Relaxed structures: Sc5IrIn4

Biaxial strain was applied to Sc5IrIn4 in the (001) plane. Positive strain is tensile. Indices refer to the conventional cell of the ordered crystal (P4/mmm). The atoms and the rest of the lattice relaxed, so that the only stress is the imposed one.

Sc5IrIn4 (P4/mmm), relaxed in r2SCAN (VASP):
{"group": "P4/mmm", "cell": {"a": 3.212, "c": 20.601}, "sites": [["In", "2h", 0.5, 0.5, 0.1044], ["In", "2h", 0.5, 0.5, 0.3123], ["Ir", "1d", 0.5, 0.5, 0.5], ["Sc", "1a", 0, 0, 0], ["Sc", "2g", 0, 0, 0.209], ["Sc", "2g", 0, 0, 0.4213]]}

Sc5IrIn4 (P4/mmm), relaxed in PBEsol (VASP):
{"group": "P4/mmm", "cell": {"a": 3.182, "c": 20.325}, "sites": [["In", "2h", 0.5, 0.5, 0.1044], ["In", "2h", 0.5, 0.5, 0.3124], ["Ir", "1d", 0.5, 0.5, 0.5], ["Sc", "1a", 0, 0, 0], ["Sc", "2g", 0, 0, 0.2089], ["Sc", "2g", 0, 0, 0.421]]}

Sc5IrIn4 (P4/mmm), -1% biaxial strain in the (001) plane, relaxed in r2SCAN (VASP):
{"group": "P4/mmm", "cell": {"a": 3.18, "c": 20.928}, "sites": [["In", "2h", 0.5, 0.5, 0.1041], ["In", "2h", 0.5, 0.5, 0.3118], ["Ir", "1d", 0.5, 0.5, 0.5], ["Sc", "1a", 0, 0, 0], ["Sc", "2g", 0, 0, 0.2088], ["Sc", "2g", 0, 0, 0.4211]]}

Sc5IrIn4 (P4/mmm), -1% biaxial strain in the (001) plane, relaxed in PBEsol (VASP):
{"group": "P4/mmm", "cell": {"a": 3.15, "c": 20.61}, "sites": [["In", "2h", 0.5, 0.5, 0.1042], ["In", "2h", 0.5, 0.5, 0.312], ["Ir", "1d", 0.5, 0.5, 0.5], ["Sc", "1a", 0, 0, 0], ["Sc", "2g", 0, 0, 0.2087], ["Sc", "2g", 0, 0, 0.4207]]}

Sc5IrIn4 (P4/mmm), -0.5% biaxial strain in the (001) plane, relaxed in r2SCAN (VASP):
{"group": "P4/mmm", "cell": {"a": 3.196, "c": 20.778}, "sites": [["In", "2h", 0.5, 0.5, 0.1042], ["In", "2h", 0.5, 0.5, 0.312], ["Ir", "1d", 0.5, 0.5, 0.5], ["Sc", "1a", 0, 0, 0], ["Sc", "2g", 0, 0, 0.2089], ["Sc", "2g", 0, 0, 0.4213]]}

Sc5IrIn4 (P4/mmm), -0.5% biaxial strain in the (001) plane, relaxed in PBEsol (VASP):
{"group": "P4/mmm", "cell": {"a": 3.166, "c": 20.46}, "sites": [["In", "2h", 0.5, 0.5, 0.1043], ["In", "2h", 0.5, 0.5, 0.3122], ["Ir", "1d", 0.5, 0.5, 0.5], ["Sc", "1a", 0, 0, 0], ["Sc", "2g", 0, 0, 0.2087], ["Sc", "2g", 0, 0, 0.4208]]}

Sc5IrIn4 (P4/mmm), +0.5% biaxial strain in the (001) plane, relaxed in r2SCAN (VASP):
{"group": "P4/mmm", "cell": {"a": 3.228, "c": 20.462}, "sites": [["In", "2h", 0.5, 0.5, 0.1045], ["In", "2h", 0.5, 0.5, 0.3126], ["Ir", "1d", 0.5, 0.5, 0.5], ["Sc", "1a", 0, 0, 0], ["Sc", "2g", 0, 0, 0.2092], ["Sc", "2g", 0, 0, 0.4215]]}

Sc5IrIn4 (P4/mmm), +0.5% biaxial strain in the (001) plane, relaxed in PBEsol (VASP):
{"group": "P4/mmm", "cell": {"a": 3.198, "c": 20.202}, "sites": [["In", "2h", 0.5, 0.5, 0.1045], ["In", "2h", 0.5, 0.5, 0.3125], ["Ir", "1d", 0.5, 0.5, 0.5], ["Sc", "1a", 0, 0, 0], ["Sc", "2g", 0, 0, 0.2091], ["Sc", "2g", 0, 0, 0.4211]]}

Sc5IrIn4 (P4/mmm), +1% biaxial strain in the (001) plane, relaxed in r2SCAN (VASP):
{"group": "P4/mmm", "cell": {"a": 3.244, "c": 20.342}, "sites": [["In", "2h", 0.5, 0.5, 0.1046], ["In", "2h", 0.5, 0.5, 0.3128], ["Ir", "1d", 0.5, 0.5, 0.5], ["Sc", "1a", 0, 0, 0], ["Sc", "2g", 0, 0, 0.2094], ["Sc", "2g", 0, 0, 0.4217]]}

Sc5IrIn4 (P4/mmm), +1% biaxial strain in the (001) plane, relaxed in PBEsol (VASP):
{"group": "P4/mmm", "cell": {"a": 3.214, "c": 20.081}, "sites": [["In", "2h", 0.5, 0.5, 0.1046], ["In", "2h", 0.5, 0.5, 0.3127], ["Ir", "1d", 0.5, 0.5, 0.5], ["Sc", "1a", 0, 0, 0], ["Sc", "2g", 0, 0, 0.2093], ["Sc", "2g", 0, 0, 0.4213]]}

Sc5IrIn4 (P4/mmm), +1% biaxial strain in the (001) plane, other dimensions held, relaxed in r2SCAN (VASP):
{"group": "P4/mmm", "cell": {"a": 3.244, "c": 20.603}, "sites": [["In", "2h", 0.5, 0.5, 0.1046], ["In", "2h", 0.5, 0.5, 0.3128], ["Ir", "1d", 0.5, 0.5, 0.5], ["Sc", "1a", 0, 0, 0], ["Sc", "2g", 0, 0, 0.2093], ["Sc", "2g", 0, 0, 0.4222]]}

Sc5IrIn4 (P4/mmm), +1% biaxial strain in the (001) plane, other dimensions held, relaxed in PBEsol (VASP):
{"group": "P4/mmm", "cell": {"a": 3.214, "c": 20.326}, "sites": [["In", "2h", 0.5, 0.5, 0.1046], ["In", "2h", 0.5, 0.5, 0.3128], ["Ir", "1d", 0.5, 0.5, 0.5], ["Sc", "1a", 0, 0, 0], ["Sc", "2g", 0, 0, 0.2093], ["Sc", "2g", 0, 0, 0.4218]]}
